Computed properties of K2NaLiZn2Te4 (C222)

This crystal was modelled from KLiZnTe2 (I-4m2) by replacing 50% of the Li by Na in an ordered pattern.

The geometry is from r2SCAN (our DFT code, 500 eV cutoff) under symmetry constraints. Single-point runs followed with the hybrid HSE06 (our DFT code). Values from PBEsol (our DFT code) and the machine-learned potential PET-OMat-S follow a separate relaxation.

Computing times, on virtual CPUs of a shared AMD EPYC server
Method | k-points | One run
r2SCAN (our DFT code) | 5×5×5 | 1.7 min on 1 CPU
PBEsol (our DFT code) | 5×5×5 | 84 s on 1 CPU
r2SCAN+D3(BJ)-ATM (our DFT code) | 5×5×5 | 52 s on 1 CPU
mTASK (VASP) | 5×5×5 | not given
r2SCANh (VASP) | 3×3×3 | not given
HSE06 (our DFT code) | 3×3×3 | 39 s on 2 CPUs
PET-OMat-S | n/a | under 1 s on 1 CPU
One run is the wall time to compute the 10-atom cell from scratch, at fixed geometry with those k-points, plus any analysis of its bands, orbitals and charges, which differs between methods.

Spin-orbit coupling is left out of the properties listed below, though the crystal holds Te.

{"space_group": "C222 (No. 21)", "abc_angstrom": [6.339, 15, 6.334], "angles": [90, 90, 90], "sites": [["Na", "2c", 0, 0.5, 0.5], ["Li", "2a", 0, 0, 0], ["K", "4k", 0.25, 0.25, 0.7476], ["Zn", "2d", 0, 0, 0.5], ["Zn", "2b", 0, 0.5, 0], ["Te", "8l", 0.2388, 0.1097, 0.2389]]}

Li has 4 Te at 2.70 Å.

At 0 K, r2SCAN finds no imaginary vibration at the zone centre.

Property | r2SCAN | HSE06 | PBEsol | PET-OMat-S
Band gap (eV) | 1.78 | 2.12 | 1.26 | n/a
Formation energy (eV/atom) | −0.941 | n/a | −0.752 | −0.801
Volume per atom (Å³) | 30.11 | n/a | 28.98 | 31.03
Mean static permittivity | 13.9 | n/a | 14.9 | n/a
Bulk modulus (GPa) | n/a | n/a | 22 | 18
Harmonic-mean electron mass (m_e) | 0.199 | n/a | 0.160 | n/a
Mean electronic permittivity | 5.53 | n/a | 6.47 | n/a

In r2SCAN the gap is indirect; the valence edge is mainly Te p; the conduction edge is mainly Zn s, K s and Te s. mTASK in the program VASP disagrees on the band gap, giving 2.87 eV.